Relaxed structures: MgCdZn2O4

One point defect at a time was put into MgCdZn2O4: O vacancy (next to 1 Cd and 3 Mg); Cd-on-Mg antisite; Cd vacancy. The perfect cell has 32 atoms. Its lattice was held, and the atoms relaxed.

A neutral O vacancy (next to 1 Cd and 3 Mg) in MgCdZn2O4 (R3m), 32-atom cell, relaxed in r2SCAN (VASP):
{"group": "R3m", "cell": {"a": 6.582, "c": 32.939}, "sites": [["Cd", "3a", 0, 0, 0.7366], ["Cd", "9b", 0.0021, 0.5011, 0.7497], ["Mg", "3a", 0, 0, 0.9966], ["Mg", "9b", 0.0137, 0.5069, 0.9969], ["O", "3a", 0, 0, 0.1891], ["O", "3a", 0, 0, 0.4464], ["O", "3a", 0, 0, 0.9371], ["O", "9b", 0.0011, 0.5005, 0.6812], ["O", "9b", 0.019, 0.5095, 0.4439], ["O", "9b", 0.167, 0.334, 0.5242], ["O", "9b", 0.1671, 0.3342, 0.2711], ["Zn", "3a", 0, 0, 0.2486], ["Zn", "3a", 0, 0, 0.5053], ["Zn", "9b", 0.0052, 0.5026, 0.5028], ["Zn", "9b", 0.1674, 0.3348, 0.5834]]}

A neutral O vacancy (next to 1 Cd and 3 Mg) in MgCdZn2O4 (R3m), 32-atom cell, relaxed in PBEsol (VASP):
{"group": "R3m", "cell": {"a": 6.583, "c": 32.848}, "sites": [["Cd", "3a", 0, 0, 0.2628], ["Cd", "9b", 0.168, 0.3359, 0.5838], ["Mg", "3a", 0, 0, 0.0033], ["Mg", "9b", 0.1728, 0.3456, 0.3361], ["O", "3a", 0, 0, 0.0632], ["O", "3a", 0, 0, 0.5541], ["O", "3a", 0, 0, 0.8107], ["O", "9b", 0.0004, 0.5002, 0.8094], ["O", "9b", 0.0013, 0.5007, 0.0624], ["O", "9b", 0.1674, 0.3348, 0.6519], ["O", "9b", 0.1758, 0.3515, 0.8895], ["Zn", "3a", 0, 0, 0.4951], ["Zn", "3a", 0, 0, 0.751], ["Zn", "9b", 0.0013, 0.5006, 0.7499], ["Zn", "9b", 0.1689, 0.3378, 0.8304]]}

A neutral Cd-on-Mg antisite in MgCdZn2O4 (R3m), 32-atom cell, relaxed in r2SCAN (VASP):
{"group": "R3m", "cell": {"a": 6.582, "c": 32.939}, "sites": [["Cd", "3a", 0, 0, 0.7476], ["Cd", "3a", 0, 0, 0.9947], ["Cd", "9b", 0.1669, 0.3338, 0.0823], ["Mg", "9b", 0.1671, 0.3342, 0.3294], ["O", "3a", 0, 0, 0.1905], ["O", "3a", 0, 0, 0.4458], ["O", "3a", 0, 0, 0.6806], ["O", "3a", 0, 0, 0.9291], ["O", "9b", 0.0019, 0.5009, 0.4457], ["O", "9b", 0.002, 0.501, 0.1893], ["O", "9b", 0.167, 0.334, 0.2698], ["O", "9b", 0.1795, 0.3589, 0.0162], ["Zn", "3a", 0, 0, 0.25], ["Zn", "3a", 0, 0, 0.5039], ["Zn", "9b", 0.0002, 0.5001, 0.5046], ["Zn", "9b", 0.0065, 0.5033, 0.2485]]}

A neutral Cd-on-Mg antisite in MgCdZn2O4 (R3m), 32-atom cell, relaxed in PBEsol (VASP):
{"group": "R3m", "cell": {"a": 6.583, "c": 32.848}, "sites": [["Cd", "3a", 0, 0, 0.0048], ["Cd", "3a", 0, 0, 0.2526], ["Cd", "9b", 0.001, 0.5005, 0.2509], ["Mg", "9b", 0.0011, 0.5006, 0.0039], ["O", "3a", 0, 0, 0.0705], ["O", "3a", 0, 0, 0.3194], ["O", "3a", 0, 0, 0.554], ["O", "3a", 0, 0, 0.8098], ["O", "9b", 0.0004, 0.5002, 0.0639], ["O", "9b", 0.0249, 0.5124, 0.3169], ["O", "9b", 0.1673, 0.3347, 0.1441], ["O", "9b", 0.1678, 0.3355, 0.8879], ["Zn", "3a", 0, 0, 0.4957], ["Zn", "3a", 0, 0, 0.7502], ["Zn", "9b", 0.1668, 0.3337, 0.8289], ["Zn", "9b", 0.1697, 0.3393, 0.0847]]}

A neutral Cd vacancy in MgCdZn2O4 (R3m), 32-atom cell, spin-polarized, relaxed in r2SCAN (VASP):
{"group": "R3m", "cell": {"a": 6.582, "c": 32.939}, "sites": [["Cd", "9b", 0.1687, 0.3373, 0.0792], ["Mg", "3a", 0, 0, 0.9953], ["Mg", "9b", 0.1703, 0.3406, 0.3297], ["O", "3a", 0, 0, 0.1913], ["O", "3a", 0, 0, 0.4449], ["O", "3a", 0, 0, 0.6777], ["O", "3a", 0, 0, 0.9356], ["O", "9b", 0.0001, 0.5, 0.1901], ["O", "9b", 0.0006, 0.5003, 0.936], ["O", "9b", 0.1667, 0.3333, 0.0134], ["O", "9b", 0.1767, 0.3534, 0.7801], ["Zn", "3a", 0, 0, 0.2514], ["Zn", "3a", 0, 0, 0.5039], ["Zn", "9b", 0.0019, 0.5009, 0.2503], ["Zn", "9b", 0.1671, 0.3342, 0.8387]]}

A neutral Cd vacancy in MgCdZn2O4 (R3m), 32-atom cell, spin-polarized, relaxed in PBEsol (VASP):
{"group": "R3m", "cell": {"a": 6.583, "c": 32.848}, "sites": [["Cd", "9b", 0.1672, 0.3345, 0.5854], ["Mg", "3a", 0, 0, 0.0031], ["Mg", "9b", 0.0029, 0.5015, 0.003], ["O", "3a", 0, 0, 0.0636], ["O", "3a", 0, 0, 0.3246], ["O", "3a", 0, 0, 0.5544], ["O", "3a", 0, 0, 0.8105], ["O", "9b", 0.0003, 0.5002, 0.5548], ["O", "9b", 0.0007, 0.5003, 0.3186], ["O", "9b", 0.0008, 0.5004, 0.8097], ["O", "9b", 0.168, 0.336, 0.3977], ["Zn", "3a", 0, 0, 0.4953], ["Zn", "3a", 0, 0, 0.7503], ["Zn", "9b", 0.1671, 0.3341, 0.0827], ["Zn", "9b", 0.1679, 0.3358, 0.83]]}
